Trigonal YBiAl2O6 from first principles

YBiAl2O6 was derived from LaLuAl2O6 (P-3m1; itself made from LuAlO3 by substitution) by replacing Lu by Sc, then replacing Sc by Bi, then replacing La by Y.

VASP relaxed the cell in r2SCAN, with PBE PAW potentials (O, Al, Y_sv, Bi_d), a 520 eV cutoff, Gaussian smearing of 0.02 eV. That geometry also served for the hybrid HSE06@PBE (GPAW). A copy was also relaxed with PBE (Quantum ESPRESSO).

Computing times, on virtual CPUs of a shared server
Method | k-points | One run
r2SCAN (VASP) | 8×8×2 | not given
r2SCAN (GPAW) | 8×8×2 | 3.2 min on 2 CPUs
PBE (Quantum ESPRESSO) | 8×8×2 | not given
mBJ (VASP) | 8×8×2 | not given
HSE06@PBE (GPAW) | 5×5×1 | 79 s on 2 CPUs
One run is the wall time to compute the 10-atom cell from scratch, at fixed geometry with those k-points, plus any analysis of its bands, orbitals and charges, which differs between methods.

A machine-learned potential finds that this structure, once disturbed, distorts and gains at least 8 meV per atom. The HSE06@PBE k-mesh misses a band edge, which was reached by a step of 0.32 eV along the r2SCAN bands. Spin-orbit coupling is left out of the properties listed below, though the crystal holds Bi.

The crystal is trigonal, P-3m1 (No. 164), with a = 3.472 Å, c = 11.750 Å. Its sites are O 2d (1/3, 2/3, 0.3959), 2d (1/3, 2/3, 0.0879), 2c (0, 0, 0.2397); Al 2d (1/3, 2/3, 0.2407); Y 1a (0, 0, 0); Bi 1b (0, 0, 1/2).

Property | r2SCAN | HSE06@PBE | PBE
Band gap (eV) | 2.34 | 3.02 | 1.97
Formation energy (eV/atom) | −2.851 | n/a | −2.564
Volume per atom (Å³) | 12.27 | n/a | 12.59
Harmonic-mean electron mass (m_e) | 0.458 | n/a | n/a

In r2SCAN the gap is indirect; the valence edge is mainly O p; the conduction edge is mainly Bi p. mBJ in the program VASP disagrees on the harmonic-mean electron mass, giving 0.581 m_e.

At 0 K, the machine-learned potential MACE-MPA-0 finds it unstable, with imaginary vibration in a supercell of 40 atoms (down to 80i cm⁻¹).